Tetragonal Ba4Sr from first principles

The starting structure is that of Ba (Im-3m), with 1/5 of the Ba replaced by Sr in one ordered arrangement.

Structure relaxed by PBEsol in the program GPAW. Relaxed separately: the machine-learned potential PET-MAD-S 1.6.

Computing times, on virtual CPUs of a shared server
Method | k-points | One run
PBEsol (GPAW) | 9×9×9 | 3.5 min on 6 CPUs
r2SCAN (GPAW) | 9×9×9 | 13 min on 8 CPUs
PET-MAD-S 1.6 | n/a | under 1 s on 1 CPU
One run is the wall time to compute the 5-atom cell from scratch, at fixed geometry with those k-points, plus any analysis of its bands, orbitals and charges, which differs between methods.

The density of states is a broadened average over interpolated bands, and can be 20% or more from the value at the Fermi level itself.

Property | Method and value
Formation energy (eV/atom) | PBEsol gives −0.001, PET-MAD-S 1.6 gives 0.003
Volume per atom (Å³) | PBEsol gives 56.78, PET-MAD-S 1.6 gives 61.25
Bulk modulus (GPa) | PET-MAD-S 1.6 gives 8
Density of states at E_F (states/eV per atom) | PBEsol gives 1.20
Shear modulus (GPa) | PET-MAD-S 1.6 gives 5
Debye temperature from elasticity (K) | PET-MAD-S 1.6 gives 101
Highest phonon at Γ (cm⁻¹) | PET-MAD-S 1.6 gives 79

It has no band gap in PBEsol, and the states at the Fermi level are mainly Ba d. Local-orbital PBE in the program SIESTA disagrees on the Debye temperature from elasticity, giving 164 K.

At 0 K, local-orbital PBE in the program SIESTA finds no imaginary vibration at the zone centre.

data_Ba4Sr
_symmetry_space_group_name_H-M 'I4/m'
_symmetry_Int_Tables_number 87
_cell_length_a 10.817
_cell_length_b 10.817
_cell_length_c 4.852
_cell_angle_alpha 90
_cell_angle_beta 90
_cell_angle_gamma 90
loop_
_atom_site_label
_atom_site_fract_x
_atom_site_fract_y
_atom_site_fract_z
Sr1 0 0 0.5
Ba1 0.2989 0.1002 0